Relaxed structures: Rb2TeBr6

In Rb2TeBr6, one Rb atom in 8 was replaced by K or Cs. All runs used one cell of 36 atoms, in which the atoms and the lattice relaxed.

Rb2TeBr6 (Fm-3m), relaxed in AM05 (SIESTA):
{"group": "Fm-3m", "cell": {"a": 10.743}, "sites": [["Br", "24e", 0, 0, 0.2532], ["Rb", "8c", 0.25, 0.25, 0.25], ["Te", "4a", 0, 0, 0]]}

K substituting for Rb in Rb2TeBr6 (Fm-3m), 1 in 8, relaxed in r2SCAN (VASP):
{"group": "P-43m", "cell": {"a": 10.849}, "sites": [["Br", "12i", 0.0003, 0.2505, 0.2505], ["Br", "12i", 0.2512, 0.2512, 0.5003], ["K", "1b", 0.5, 0.5, 0.5], ["Rb", "1a", 0, 0, 0], ["Rb", "3c", 0, 0.5, 0.5], ["Rb", "3d", 0, 0, 0.5], ["Te", "4e", 0.2506, 0.2506, 0.2506]]}

K substituting for Rb in Rb2TeBr6 (Fm-3m), 1 in 8, relaxed in PBE (Quantum ESPRESSO):
{"group": "P-43m", "cell": {"a": 11.079}, "sites": [["Br", "12i", 0.0032, 0.2507, 0.2507], ["Br", "12i", 0.2515, 0.2515, 0.4978], ["K", "1b", 0.5, 0.5, 0.5], ["Rb", "1a", 0, 0, 0], ["Rb", "3c", 0, 0.5, 0.5], ["Rb", "3d", 0, 0, 0.5], ["Te", "4e", 0.2508, 0.2508, 0.2508]]}

K substituting for Rb in Rb2TeBr6 (Fm-3m), 1 in 8, relaxed in AM05 (SIESTA):
{"group": "P-43m", "cell": {"a": 10.73}, "sites": [["Br", "12i", 0.0034, 0.2503, 0.7497], ["Br", "12i", 0.251, 0.251, 0.5035], ["K", "1b", 0.5, 0.5, 0.5], ["Rb", "1a", 0, 0, 0], ["Rb", "3c", 0, 0.5, 0.5], ["Rb", "3d", 0, 0, 0.5], ["Te", "4e", 0.2502, 0.2502, 0.2502]]}

Cs substituting for Rb in Rb2TeBr6 (Fm-3m), 1 in 8, relaxed in r2SCAN (VASP):
{"group": "P-43m", "cell": {"a": 10.888}, "sites": [["Br", "12i", 0.0001, 0.249, 0.249], ["Br", "12i", 0.2477, 0.2477, 0.4988], ["Cs", "1b", 0.5, 0.5, 0.5], ["Rb", "1a", 0, 0, 0], ["Rb", "3c", 0, 0.5, 0.5], ["Rb", "3d", 0, 0, 0.5], ["Te", "4e", 0.249, 0.249, 0.249]]}

Cs substituting for Rb in Rb2TeBr6 (Fm-3m), 1 in 8, relaxed in PBE (Quantum ESPRESSO):
{"group": "P-43m", "cell": {"a": 11.127}, "sites": [["Br", "12i", 0.0027, 0.2488, 0.2488], ["Br", "12i", 0.2477, 0.2477, 0.4955], ["Cs", "1b", 0.5, 0.5, 0.5], ["Rb", "1a", 0, 0, 0], ["Rb", "3c", 0, 0.5, 0.5], ["Rb", "3d", 0, 0, 0.5], ["Te", "4e", 0.2487, 0.2487, 0.2487]]}

Cs substituting for Rb in Rb2TeBr6 (Fm-3m), 1 in 8, relaxed in AM05 (SIESTA):
{"group": "P-43m", "cell": {"a": 10.764}, "sites": [["Br", "12i", 0.0032, 0.2493, 0.7507], ["Br", "12i", 0.2481, 0.2481, 0.5024], ["Cs", "1b", 0.5, 0.5, 0.5], ["Rb", "1a", 0, 0, 0], ["Rb", "3c", 0, 0.5, 0.5], ["Rb", "3d", 0, 0, 0.5], ["Te", "4e", 0.2493, 0.2493, 0.2493]]}
